Hg2AsBr (R-3m)

This crystal was built from Mg2PBr (R-3m; itself made from MgS by substitution) by replacing Mg by Hg, then replacing P by As.

The DFT code relaxed the cell in PBE, with the DFT code's soft PAW datasets, plane waves to 420 eV, Gaussian smearing of 0.1 eV. A copy was also relaxed with the machine-learned potential MACE-MPA-0 and r2SCAN.

Computing times, on virtual CPUs of a shared Intel Xeon (Granite Rapids) server
Method | k-points | One run
PBE | 11×11×11 | 92 s on 1 CPU
r2SCAN | 11×11×11 | 71 s on 1 CPU
MACE-MPA-0 | n/a | under 1 s on 1 CPU
One run is the wall time to compute the 4-atom cell from scratch, at fixed geometry with those k-points, plus any analysis of its bands, orbitals and charges, which differs between methods.

A machine-learned potential finds that this structure, once disturbed, distorts and gains at least 99 meV per atom. The density of states is a broadened average over interpolated bands, and can be 20% or more from the value at the Fermi level itself. The formation energy's elemental references include the Br2 molecule. The Fermi velocity is from interpolated bands, which at times puts it 10 to 20% too low.

Formation energy (eV/atom): PBE gives −0.059, MACE-MPA-0 gives −0.084, r2SCAN gives −0.116
Volume per atom (Å³): PBE gives 26.64, MACE-MPA-0 gives 26.85, r2SCAN gives 25.75
Density of states at E_F (states/eV per atom): PBE gives 0.36, r2SCAN gives 0.31
Highest phonon at Γ (cm⁻¹): PBE gives 113, MACE-MPA-0 gives 107
Mean Fermi velocity (10⁵ m/s): PBE gives 6.1, r2SCAN gives 6.7

It has no band gap in PBE.

At 0 K, PBE finds no imaginary vibration at the zone centre, though MACE-MPA-0 finds it unstable, with imaginary vibration at the zone centre (down to 46i cm⁻¹).

The crystal is trigonal (R-3m). Its primitive cell in POSCAR format:
Hg2AsBr
1.0
-2.0881 3.6167 0
2.0881 3.6167 0
-2.0881 -1.2056 -7.0557
Hg As Br
2 1 1
Direct
0.2353 0.5294 0.2941
0.7647 0.4706 0.7059
0.5 0 0.5
0 0 0